Relaxed structures: RuAs2

In RuAs2, every Ru atom was replaced by Fe or Os. Each began in the structure of RuAs2, and the atoms and the lattice relaxed within its symmetry.

RuAs2 (Pnnm), relaxed in RPBE (SIESTA):
{"group": "Pnnm", "cell": {"a": 5.574, "b": 6.334, "c": 3.052}, "sites": [["As", "4g", 0.171, 0.3649, 0], ["Ru", "2a", 0, 0, 0]]}

OsAs2 (Pnnm), relaxed in RPBE (SIESTA):
{"group": "Pnnm", "cell": {"a": 5.555, "b": 6.339, "c": 3.09}, "sites": [["As", "4g", 0.1711, 0.3646, 0], ["Os", "2a", 0, 0, 0]]}

FeAs2 (Pnnm), held on the lattice of RuAs2, relaxed in PBEsol (VASP):
{"group": "Pnnm", "cell": {"a": 5.431, "b": 6.171, "c": 2.967}, "sites": [["As", "4g", 0.1819, 0.3614, 0], ["Fe", "2a", 0, 0, 0]]}
